Hf2PtSe4Te2 (Cm)

This crystal was derived from Hf2TiSe4Te2 (Cm; itself made from HfSe2 by substitution) by replacing Ti by Pt.

Structure relaxed by r2SCAN+D3(BJ) in the program VASP. Also run on that structure: the hybrid HSE06+D3(BJ) (VASP) and MS-B86bl (VASP). Relaxed separately: rev-vdW-DF2 (VASP).

Computing times, on virtual CPUs of a shared Intel Xeon server
Method | k-points | One run
r2SCAN+D3(BJ) (VASP) | 8×5×8 | not given
r2SCAN+D3(BJ) (GPAW) | 8×5×8 | 14 min on 8 CPUs
rev-vdW-DF2 (VASP) | 8×5×8 | not given
r2SCAN+rVV10 (VASP) | 8×5×8 | not given
MS-B86bl (VASP) | 8×5×8 | not given
HSE12 (VASP) | 5×3×5 | not given
HSE06+D3(BJ) (VASP) | 5×3×5 | not given
One run is the wall time to compute the 9-atom cell from scratch, at fixed geometry with those k-points, plus any analysis of its bands, orbitals and charges, which differs between methods.

Spin-orbit coupling is left out of the properties listed below, though the crystal holds Pt and Te. MS-B86bl is a meta-GGA “made simple”, meant for molecules on metals. MS-B86bl typically makes a semiconductor's gap 0.8 eV too narrow.

The crystal is monoclinic (Cm). Its primitive cell in extended XYZ format, in Å:
9
Lattice="0 3.8187 0 0.0806 0 6.4065 9.595 -1.9094 0.1244" pbc="T T T"
Pt 0.24 0 6.383
Se 7.726 1.909 5.025
Se 4.243 0 4.896
Se 2.106 0 1.62
Se 1.074 1.909 4.821
Te 8.691 0 1.613
Te 5.352 1.909 1.827
Hf 6.385 0 6.336
Hf 3.046 1.909 6.415

Property | Method and value
Band gap (eV) | r2SCAN+D3(BJ) gives 0.51, HSE06+D3(BJ) gives 0.83, rev-vdW-DF2 gives 0.20, MS-B86bl gives 0.42
Formation energy (eV/atom) | r2SCAN+D3(BJ) gives −1.006, rev-vdW-DF2 gives −0.855
Volume per atom (Å³) | r2SCAN+D3(BJ) gives 26.08, rev-vdW-DF2 gives 25.79
Harmonic-mean electron mass (m_e) | r2SCAN+D3(BJ) gives 0.824
Harmonic-mean hole mass (m_e) | r2SCAN+D3(BJ) gives 0.39, MS-B86bl gives 0.36

In r2SCAN+D3(BJ) the gap is indirect; the valence edge is mainly Se p and Te p; the conduction edge is mainly Pt d and Hf d.